Monoclinic ZrTiSi2 from first principles

The starting structure is that of TiSi (Pnma), with 1/2 of the Ti replaced by Zr in one ordered arrangement.

Structure relaxed by PBEsol in the program VASP. Relaxed separately: the machine-learned potential MACE-MPA-0.

Computing times, on virtual CPUs of a shared server
Method | k-points | One run
PBEsol (VASP) | 6×9×3 | 3.2 min on 4 CPUs
SCAN (VASP) | 6×9×3 | 3.6 min on 12 CPUs
MACE-MPA-0 | n/a | under 1 s on 1 CPU
One run is the wall time to compute the 16-atom cell from scratch, at fixed geometry with those k-points, plus any analysis of its bands, orbitals and charges, which differs between methods.

The density of states is a broadened average over interpolated bands, and can be 20% or more from the value at the Fermi level itself. The k-mesh alone can make changes of about 3% in the density of states, so its trend here is hardly resolved. A review of the runs doubts the density of states, as the average over energy may be far from the value at the Fermi level itself, and can even change the other way.

The crystal is monoclinic (Pm). Its primitive cell in POSCAR format:
ZrTiSi2
1.0
5.137 0 -0.0291
0 3.7017 0
-0.0762 0 13.434
Si Ti Zr
8 4 4
Direct
0.8513 0.5 0.2621
0.1409 0 0.2231
0.3648 0 0.4845
0.6411 0.5 0.0157
0.8518 0.5 0.7776
0.1429 0 0.7386
0.3627 0 0.9687
0.6422 0.5 0.5307
0.6251 0 0.1547
0.3737 0.5 0.8376
0.626 0 0.6694
0.871 0 0.9115
0.3733 0.5 0.3378
0.8741 0 0.4115
0.1289 0.5 0.0807
0.1303 0.5 0.5958

At 0 K, MACE-MPA-0 finds no imaginary vibration in a supercell of 64 atoms.

Method | Formation energy (eV/atom) | Bulk modulus (GPa) | Density of states within 0.4 eV of E_F (states/eV per atom)
PBEsol | −0.911 | n/a | 0.37
MACE-MPA-0 | −0.833 | 147 | n/a